Computed properties of RbKCu4Cl4I2 (Pm)

This crystal was derived from CsCu2Cl2I (P21/m) by making a 1 + 1 superlattice of Cs and Rb (010) planes, then replacing Cs by K.

VASP relaxed the cell in HSE06, with PBE PAW potentials (Cl, K_sv, Cu, Rb_sv, I_GW), a 500 eV cutoff, Gaussian smearing of 0.02 eV, 25% exact exchange screened at 0.2 1/Å, and energies, forces and stresses corrected to twice the k-points along each axis by r2SCAN's change. A copy was also relaxed with r2SCAN (VASP).

Computing times, on virtual CPUs of a shared Intel Xeon server
Method | k-points | One run
HSE06 (VASP) | 3×2×2 | 5.4 min on 16 CPUs
r2SCAN (VASP) | 5×4×3 | 4 min on 8 CPUs
DSH (VASP) | 3×2×2 | 3.9 min on 16 CPUs
One run is the wall time to compute the 12-atom cell from scratch, at fixed geometry with those k-points, plus any analysis of its bands, orbitals and charges, which differs between methods. One run of DSH (VASP) leaves out the run for its permittivity. Semilocal runs correct the energies, forces and stresses of HSE06 (VASP) for a coarse k-mesh, and a single run's time leaves them out.

Spin-orbit coupling is left out of the properties listed below, though the crystal holds I. The formation energy's elemental references include the I2 molecule. The HSE06 k-mesh is coarse, which can put its gap about 0.05 eV off.

data_RbKCu4Cl4I2
_symmetry_space_group_name_H-M 'Pm'
_symmetry_Int_Tables_number 6
_cell_length_a 7.392
_cell_length_b 5.452
_cell_length_c 9.031
_cell_angle_alpha 90
_cell_angle_beta 111.56
_cell_angle_gamma 90
loop_
_atom_site_label
_atom_site_fract_x
_atom_site_fract_y
_atom_site_fract_z
Cl1 0.8981 0.5 0.282
Cl2 0.1065 0 0.7137
Cl3 0.3868 0.5 0.6259
Cl4 0.5984 0 0.3678
Cu1 0.6189 0.25 0.1593
Cu2 0.384 0.2512 0.8412
I1 0.2867 0.5 0.0553
I2 0.7144 0 0.9432
Rb1 0.8249 0.5 0.6185
K1 0.1783 0 0.3925

Method | Band gap (eV) | Formation energy (eV/atom) | Volume per atom (Å³)
HSE06 | 3.46 | −1.056 | 28.20
r2SCAN | 2.46 | −1.064 | 26.30

In HSE06 the gap is direct; the valence edge is mainly Cu d and I p. The hybrid DSH in the program VASP disagrees on the band gap, giving 5.20 eV.

At 0 K, the machine-learned potential PET-MAD-S 1.6 finds no imaginary vibration in a supercell of 24 atoms.